Relaxed structures: Pd5Cu3

One point defect at a time was put into Pd5Cu3: Pd vacancy (site 2 of 3); Pd vacancy (site 3 of 3). The perfect cell has 32 atoms. Its lattice was held, and the atoms relaxed.

Pd5Cu3 (Cmmm), relaxed in r2SCAN+D3(BJ):
{"group": "Cmmm", "cell": {"a": 7.369, "b": 7.693, "c": 3.797}, "sites": [["Cu", "2b", 0, 0.5, 0], ["Cu", "4j", 0, 0.2452, 0.5], ["Pd", "2a", 0, 0, 0], ["Pd", "4e", 0.25, 0.25, 0], ["Pd", "4h", 0.2356, 0.5, 0.5]]}

A neutral Pd vacancy (site 2 of 3) in Pd5Cu3 (Cmmm), 32-atom cell, relaxed in r2SCAN:
{"group": "C2/m", "cell": {"a": 14.847, "b": 7.646, "c": 10.721, "beta": 133.82}, "sites": [["Cu", "4i", 0.2484, 0, 0.7468], ["Cu", "4i", 0.2486, 0.5, 0.7496], ["Cu", "8j", 0.1218, 0.2477, 0.4951], ["Cu", "8j", 0.1236, 0.2494, 0.9953], ["Pd", "2a", 0, 0, 0], ["Pd", "2b", 0, 0.5, 0], ["Pd", "2d", 0, 0.5, 0.5], ["Pd", "4i", 0.0006, 0, 0.2567], ["Pd", "4i", 0.0008, 0.5, 0.7498], ["Pd", "4i", 0.2498, 0, 0.0002], ["Pd", "4i", 0.25, 0, 0.5006], ["Pd", "8j", 0.129, 0.2438, 0.7431], ["Pd", "8j", 0.1319, 0.2491, 0.2501]]}

A neutral Pd vacancy (site 2 of 3) in Pd5Cu3 (Cmmm), 32-atom cell, relaxed in PBEsol:
{"group": "C2/m", "cell": {"a": 14.764, "b": 7.594, "c": 10.648, "beta": 133.89}, "sites": [["Cu", "4i", 0.2479, 0, 0.7463], ["Cu", "4i", 0.2488, 0.5, 0.7496], ["Cu", "8j", 0.1222, 0.2474, 0.4961], ["Cu", "8j", 0.1239, 0.2496, 0.9961], ["Pd", "2a", 0, 0, 0], ["Pd", "2b", 0, 0.5, 0], ["Pd", "2d", 0, 0.5, 0.5], ["Pd", "4i", 0.0006, 0, 0.2562], ["Pd", "4i", 0.0007, 0.5, 0.7498], ["Pd", "4i", 0.2498, 0, 0.0001], ["Pd", "4i", 0.25, 0.5, 0.4997], ["Pd", "8j", 0.1282, 0.2442, 0.7437], ["Pd", "8j", 0.131, 0.2493, 0.2502]]}

A neutral Pd vacancy (site 2 of 3) in Pd5Cu3 (Cmmm), 32-atom cell, relaxed in r2SCAN+D3(BJ):
{"group": "C2/m", "cell": {"a": 14.739, "b": 7.594, "c": 10.653, "beta": 133.77}, "sites": [["Cu", "4i", 0.2477, 0, 0.2458], ["Cu", "4i", 0.2486, 0.5, 0.2497], ["Cu", "8j", 0.1216, 0.2468, 0.9953], ["Cu", "8j", 0.1237, 0.2495, 0.4955], ["Pd", "2b", 0, 0.5, 0], ["Pd", "2c", 0, 0, 0.5], ["Pd", "2d", 0, 0.5, 0.5], ["Pd", "4i", 0.0008, 0, 0.7573], ["Pd", "4i", 0.001, 0.5, 0.2499], ["Pd", "4i", 0.2496, 0.5, 0.9996], ["Pd", "4i", 0.2498, 0, 0.5003], ["Pd", "8j", 0.1287, 0.2434, 0.2427], ["Pd", "8j", 0.1319, 0.2491, 0.7501]]}

A neutral Pd vacancy (site 3 of 3) in Pd5Cu3 (Cmmm), 32-atom cell, relaxed in r2SCAN:
{"group": "Fmm2", "cell": {"a": 7.646, "b": 15.471, "c": 14.847}, "sites": [["Cu", "8b", 0.25, 0.25, 0.2508], ["Cu", "8c", 0, 0.1213, 0.2515], ["Cu", "8c", 0, 0.1238, 0.7495], ["Cu", "8c", 0, 0.1253, 0.9997], ["Cu", "8c", 0, 0.127, 0.4986], ["Cu", "8d", 0.2402, 0, 0.9975], ["Pd", "4a", 0, 0, 0.1208], ["Pd", "4a", 0, 0, 0.3814], ["Pd", "4a", 0, 0, 0.6155], ["Pd", "8b", 0.25, 0.25, 0.4992], ["Pd", "8c", 0, 0.2484, 0.368], ["Pd", "8c", 0, 0.2495, 0.1318], ["Pd", "8d", 0.2385, 0, 0.7524], ["Pd", "16e", 0.241, 0.122, 0.8761], ["Pd", "16e", 0.2498, 0.1243, 0.1248]]}

A neutral Pd vacancy (site 3 of 3) in Pd5Cu3 (Cmmm), 32-atom cell, relaxed in PBEsol:
{"group": "Fmm2", "cell": {"a": 7.594, "b": 15.349, "c": 14.764}, "sites": [["Cu", "8b", 0.25, 0.25, 0.2506], ["Cu", "8c", 0, 0.1218, 0.2513], ["Cu", "8c", 0, 0.124, 0.7496], ["Cu", "8c", 0, 0.1249, 0.9996], ["Cu", "8c", 0, 0.1265, 0.4987], ["Cu", "8d", 0.2409, 0, 0.9975], ["Pd", "4a", 0, 0, 0.1216], ["Pd", "4a", 0, 0, 0.3803], ["Pd", "4a", 0, 0, 0.6169], ["Pd", "8b", 0.25, 0.25, 0.4993], ["Pd", "8c", 0, 0.2485, 0.3689], ["Pd", "8c", 0, 0.2495, 0.1308], ["Pd", "8d", 0.2392, 0, 0.7523], ["Pd", "16e", 0.2416, 0.1222, 0.8759], ["Pd", "16e", 0.2498, 0.1243, 0.1248]]}

A neutral Pd vacancy (site 3 of 3) in Pd5Cu3 (Cmmm), 32-atom cell, relaxed in r2SCAN+D3(BJ):
{"group": "Fmm2", "cell": {"a": 7.594, "b": 15.385, "c": 14.739}, "sites": [["Cu", "8b", 0.25, 0.25, 0.2492], ["Cu", "8c", 0, 0.1211, 0.2483], ["Cu", "8c", 0, 0.1239, 0.7505], ["Cu", "8c", 0, 0.1249, 0.5003], ["Cu", "8c", 0, 0.1271, 0.0016], ["Cu", "8d", 0.2384, 0, 0.503], ["Pd", "4a", 0, 0, 0.1185], ["Pd", "4a", 0, 0, 0.3784], ["Pd", "4a", 0, 0, 0.8854], ["Pd", "8b", 0.25, 0.25, 0.0008], ["Pd", "8c", 0, 0.2482, 0.132], ["Pd", "8c", 0, 0.2494, 0.3682], ["Pd", "8d", 0.2368, 0, 0.7473], ["Pd", "16e", 0.2403, 0.1218, 0.6239], ["Pd", "16e", 0.2499, 0.1241, 0.3752]]}
